Computed properties of Ti4S3O3 (C2)

Ti4S3O3 was built from Ti2O3 (Immm) by replacing 50% of the O by S in an ordered pattern.

The geometry is from PBEsol (our DFT code, 420 eV cutoff) under symmetry constraints. Single-point runs followed with AM05+U (VASP; U = 4.2 eV on Ti d). Values from the machine-learned potential SevenNet-l3i5 follow a separate relaxation.

Computing times, on virtual CPUs of a shared AMD EPYC server
Method | k-points | One run
PBEsol (our DFT code) | 7×6×7 | 1.7 min on 1 CPU
AM05+U (VASP) | 7×6×7 | not given
MS-PBEl (VASP) | 7×6×7 | not given
SevenNet-l3i5 | n/a | under 1 s on 1 CPU
PBEsol+DMFT (w2dynamics) | 8×6×8 | not given
One run is the wall time to compute the 10-atom cell from scratch, at fixed geometry with those k-points, plus any analysis of its bands, orbitals and charges, which differs between methods. DMFT's k-points and times are for primitive cells, which can have fewer atoms, and one run covers its bands and all the iterations of its loop.

The formation energy's elemental references include the S8 molecule. The spins were started parallel, and another order may lie lower.

data_Ti4S3O3
_symmetry_space_group_name_H-M 'C2'
_symmetry_Int_Tables_number 5
_cell_length_a 5.299
_cell_length_b 10.235
_cell_length_c 5.304
_cell_angle_alpha 90
_cell_angle_beta 104.54
_cell_angle_gamma 90
loop_
_atom_site_label
_atom_site_fract_x
_atom_site_fract_y
_atom_site_fract_z
S1 0 0.7479 0.5
S2 0 0.2504 0
S3 0 0.1017 0.5
O1 0 0.5412 0
O2 0 0.445 0.5
O3 0 0.9441 0
Ti1 0.2659 0.4219 0.2648
Ti2 0.264 0.0629 0.2334

Method | Formation energy (eV/atom) | Spin moment per atom (μB) | Volume per atom (Å³) | Bulk modulus (GPa)
PBEsol | −2.095 | 0.06 | 13.92 | 108
AM05+U | n/a | 0.35 | n/a | n/a
SevenNet-l3i5 | −2.082 | n/a | 14.36 | n/a

It has no band gap in PBEsol, and the states at the Fermi level are mainly Ti d. r2SCAN in our DFT code has no result, as its electronic state failed the program's own checks. The hybrid HSE06 in our DFT code has no result, as its electronic state failed the program's own checks. Dynamical mean-field theory (PBEsol+DMFT in w2dynamics; U = 4.6 eV and J = 0.57 eV on Ti d; a static U of 8 eV on O p and 3 eV on S p) describes the paramagnet at 600 K. Such results depend on U and J, and some true Mott insulators stay metals. The paramagnet is a Fermi liquid. It has a mass enhancement of 1.4 and no large unscreened d moment.

At 0 K, PBEsol finds no imaginary vibration at the zone centre, though SevenNet-l3i5 finds it unstable, with imaginary vibration at the zone centre (down to 35i cm⁻¹).